Relaxed structures: In2PAs

Films of In2PAs with (110) faces were cut to different thicknesses. Each has the bulk's composition, and bare surfaces. The in-plane lattice was held at the bulk's, and all atoms relaxed.

The (110) surface of In2PAs (I-42d), 8.5 Å film, relaxed in PBEsol (GPAW):
16
Lattice="7.3109 0.0002 0 -2.4314 6.8948 0 0 0 19.4429" pbc="T T F"
As 2.411 3.481 6.257
P 4.878 6.886 6.308
In 2.186 0.999 7.029
In 4.676 4.496 7.081
In 6.225 0.82 8.46
In 1.335 4.174 8.571
P -1.096 3.363 8.725
As 1.343 6.808 8.765
P 2.56 3.363 10.718
As -2.313 6.808 10.678
In 4.99 4.174 10.872
In 2.57 0.82 10.983
In 5.842 0.999 12.414
In 1.021 4.496 12.362
P 1.223 6.886 13.135
As 6.066 3.482 13.186
